Relaxed structures: Pb4Cd2O4BrCl3

Biaxial strain was applied to Pb4Cd2O4BrCl3 in the (010) plane. Positive strain is tensile. Indices refer to the conventional cell of the ordered crystal (P1). The atoms and the rest of the lattice relaxed, so that the only stress is the imposed one.

Pb4Cd2O4BrCl3 (P1), -1.5% biaxial strain in the (010) plane, relaxed in r2SCAN+rVV10:
14
Lattice="1.883 -6.0631 0.0984 -1.8808 -1.8992 -6.5403 7.5308 0.0002 0.0002" pbc="T T T"
O 0.001 -5.876 -6.035
O 3.768 -5.879 -6.044
Pb 1.89 -5.092 -4.914
Pb 5.646 -5.106 -4.924
Cl 3.771 -2.305 -4.595
Br -0.002 -2.283 -4.463
Cl 3.767 -5.669 -1.866
Cl 7.531 -5.65 -1.885
Pb 1.891 -2.867 -1.517
Pb 5.64 -2.877 -1.522
O 3.769 -2.083 -0.403
O 7.527 -2.091 -0.417
Cd 5.67 -6.059 0.067
Cd 9.392 -6.061 0.063

Pb4Cd2O4BrCl3 (P1), -1.5% biaxial strain in the (010) plane, relaxed in rVV10:
14
Lattice="1.9297 -6.1149 0.0153 -1.9271 -2.006 -6.5949 7.7173 0 0" pbc="T T T"
O 0.001 -6.037 -6.127
O 3.863 -6.038 -6.134
Pb 1.938 -5.259 -4.973
Pb 5.785 -5.275 -4.982
Cl 3.863 -2.464 -4.578
Br -0.001 -2.443 -4.469
Cl 3.86 -5.665 -2.02
Cl 7.717 -5.665 -2.031
Pb 1.94 -2.855 -1.588
Pb 5.777 -2.866 -1.596
O 7.713 -2.089 -0.459
O 3.863 -2.081 -0.446
Cd 5.814 -6.108 -0.02
Cd 9.622 -6.111 -0.024

Pb4Cd2O4BrCl3 (P1), -0.75% biaxial strain in the (010) plane, relaxed in r2SCAN+rVV10:
14
Lattice="1.8973 -6.1069 0.0912 -1.8952 -1.9216 -6.4979 7.5882 0.0002 0.0002" pbc="T T T"
O 0.001 -5.931 -5.998
O 3.797 -5.934 -6.006
Pb 5.689 -5.157 -4.898
Pb 1.904 -5.145 -4.888
Cl 3.799 -2.335 -4.572
Br -0.002 -2.316 -4.443
Cl 3.795 -5.704 -1.852
Cl 7.588 -5.688 -1.872
Pb 1.906 -2.879 -1.507
Pb 5.682 -2.89 -1.512
O 3.798 -2.095 -0.404
O 7.585 -2.102 -0.419
Cd 5.714 -6.103 0.06
Cd 9.463 -6.104 0.055

Pb4Cd2O4BrCl3 (P1), -0.75% biaxial strain in the (010) plane, relaxed in rVV10:
14
Lattice="1.9444 -6.1591 0.0055 -1.9418 -2.03 -6.549 7.776 0.0001 0" pbc="T T T"
O 0 -6.094 -6.089
O 3.893 -6.096 -6.095
Pb 5.83 -5.328 -4.955
Pb 1.952 -5.317 -4.945
Cl 3.893 -2.495 -4.553
Br -0.001 -2.476 -4.45
Cl 3.889 -5.703 -2.006
Cl 7.776 -5.704 -2.019
Pb 1.955 -2.865 -1.579
Pb 5.821 -2.879 -1.587
O 7.771 -2.099 -0.462
O 3.893 -2.091 -0.448
Cd 5.86 -6.152 -0.029
Cd 9.693 -6.154 -0.035

Pb4Cd2O4BrCl3 (P1), +0.75% biaxial strain in the (010) plane, relaxed in r2SCAN+rVV10:
14
Lattice="1.9259 -6.1982 0.0785 -1.9239 -1.9699 -6.4136 7.7029 0.0003 0.0004" pbc="T T T"
O 3.856 -6.05 -5.93
O -0.001 -6.046 -5.924
Pb 1.932 -5.26 -4.836
Pb 5.775 -5.266 -4.846
Cl 3.857 -2.397 -4.525
Br -0.002 -2.383 -4.402
Cl 3.852 -5.782 -1.825
Cl 7.703 -5.768 -1.847
Pb 1.935 -2.904 -1.487
Pb 5.768 -2.917 -1.492
O 3.856 -2.118 -0.406
O 7.698 -2.125 -0.421
Cd 5.803 -6.194 0.049
Cd 9.604 -6.195 0.042

Pb4Cd2O4BrCl3 (P1), +0.75% biaxial strain in the (010) plane, relaxed in rVV10:
14
Lattice="1.9737 -6.2514 -0.006 -1.9714 -2.0746 -6.4518 7.8936 0.0001 0.0004" pbc="T T T"
O -0.002 -6.207 -6.004
O 3.953 -6.21 -6.007
Pb 1.98 -5.431 -4.881
Pb 5.918 -5.437 -4.891
Cl 3.951 -2.545 -4.496
Br -0.001 -2.538 -4.4
Cl 3.948 -5.784 -1.975
Cl 7.894 -5.793 -1.99
Pb 1.985 -2.886 -1.555
Pb 5.908 -2.903 -1.563
O 7.888 -2.121 -0.461
O 3.953 -2.114 -0.446
Cd 5.951 -6.244 -0.039
Cd 9.838 -6.246 -0.047

Pb4Cd2O4BrCl3 (P1), +1.5% biaxial strain in the (010) plane, relaxed in r2SCAN+rVV10:
14
Lattice="1.9402 -6.2437 0.0695 -1.9382 -1.9964 -6.3733 7.7602 0.0003 0.0004" pbc="T T T"
O -0.001 -6.105 -5.892
O 3.885 -6.11 -5.897
Pb 1.945 -5.321 -4.813
Pb 5.819 -5.326 -4.823
Cl 3.886 -2.426 -4.503
Br -0.002 -2.419 -4.383
Cl 3.881 -5.822 -1.815
Cl 7.76 -5.809 -1.838
Pb 1.949 -2.913 -1.478
Pb 5.81 -2.929 -1.483
O 3.885 -2.13 -0.406
O 7.755 -2.137 -0.423
Cd 5.847 -6.239 0.04
Cd 9.674 -6.24 0.032

Pb4Cd2O4BrCl3 (P1), +1.5% biaxial strain in the (010) plane, relaxed in rVV10:
14
Lattice="1.9884 -6.2975 -0.0129 -1.986 -2.0978 -6.4088 7.9523 0.0001 0.0002" pbc="T T T"
O -0.002 -6.264 -5.969
O 3.982 -6.267 -5.971
Pb 1.994 -5.49 -4.855
Pb 5.963 -5.493 -4.866
Cl 3.981 -2.568 -4.472
Br -0.001 -2.571 -4.38
Cl 3.977 -5.829 -1.962
Cl 7.952 -5.839 -1.978
Pb 5.952 -2.913 -1.553
Pb 2 -2.894 -1.545
O 7.945 -2.132 -0.461
O 3.983 -2.125 -0.445
Cd 9.91 -6.291 -0.054
Cd 5.997 -6.289 -0.045

Pb4Cd2O4BrCl3 (P1), +1.5% biaxial strain in the (010) plane, other dimensions held, relaxed in r2SCAN+rVV10:
14
Lattice="1.9403 -6.2476 0.0876 -1.9381 -1.9759 -6.4531 7.7602 0.0002 0.0002" pbc="T T T"
O 0 -6.084 -5.963
O 3.884 -6.089 -5.969
Pb 1.945 -5.298 -4.884
Pb 5.819 -5.304 -4.892
Cl 3.885 -2.405 -4.58
Br -0.002 -2.4 -4.446
Cl 3.88 -5.827 -1.801
Cl 7.761 -5.811 -1.824
Pb 1.948 -2.92 -1.474
Pb 5.812 -2.933 -1.479
O 3.884 -2.135 -0.401
O 7.756 -2.141 -0.414
Cd 5.845 -6.243 0.058
Cd 9.676 -6.244 0.053

Pb4Cd2O4BrCl3 (P1), +1.5% biaxial strain in the (010) plane, other dimensions held, relaxed in rVV10:
14
Lattice="1.9885 -6.3011 0.0012 -1.9859 -2.0826 -6.4995 7.9523 0 0.0002" pbc="T T T"
O 3.982 -6.251 -6.056
O -0.001 -6.249 -6.053
Pb 1.994 -5.471 -4.938
Pb 5.963 -5.477 -4.947
Cl 3.981 -2.557 -4.555
Br -0.001 -2.56 -4.445
Cl 3.977 -5.83 -1.958
Cl 7.953 -5.838 -1.973
Pb 5.954 -2.918 -1.552
Pb 1.998 -2.901 -1.545
O 7.947 -2.136 -0.455
O 3.982 -2.129 -0.442
Cd 5.994 -6.293 -0.031
Cd 9.912 -6.295 -0.038
